Computed properties of In8P3As2Sb3 (P3m1)

This crystal was built from Ga8P3As2Sb3 (P3m1; itself made from GaSb by substitution) by replacing Ga by In.

How was it computed?
Structure relaxed by PBE in the program VASP. Relaxed separately: the machine-learned potential PET-MAD-S 1.6.

Computing times, on virtual CPUs of a shared server
Method | k-points | One run
PBE (VASP) | 7×7×1 | 8.9 min on 2 CPUs
PET-MAD-S 1.6 | n/a | under 1 s on 1 CPU
One run is the wall time to compute the 16-atom cell from scratch, at fixed geometry with those k-points, plus any analysis of its bands, orbitals and charges, which differs between methods.

The formation energy's elemental references include orthorhombic P.

Where are the atoms?
The crystal is trigonal (P3m1). Its primitive cell in POSCAR format:
In8P3As2Sb3
1.0
4.423 0 0
-2.2115 3.8305 0
0 0 29.1262
P In As Sb
3 8 2 3
Direct
0.6667 0.3333 0.0907
0 0 0.4646
0 0 0.9754
0 0 0.1164
0.6667 0.3333 0.0014
0 0 0.3756
0.6667 0.3333 0.2386
0 0 0.628
0.6667 0.3333 0.4906
0 0 0.8864
0.6667 0.3333 0.7646
0 0 0.209
0.6667 0.3333 0.8562
0.6667 0.3333 0.3372
0 0 0.7258
0.6667 0.3333 0.5895

What is known of its stability?
At 0 K, PET-MAD-S 1.6 finds no imaginary vibration in a supercell of 64 atoms.

What does the calculation predict?
Formation energy (eV/atom): PBE gives −0.143, PET-MAD-S 1.6 gives −0.275
Volume per atom (Å³): PBE gives 30.84, PET-MAD-S 1.6 gives 29.66
Bulk modulus (GPa): PET-MAD-S 1.6 gives 53

It has no band gap in PBE.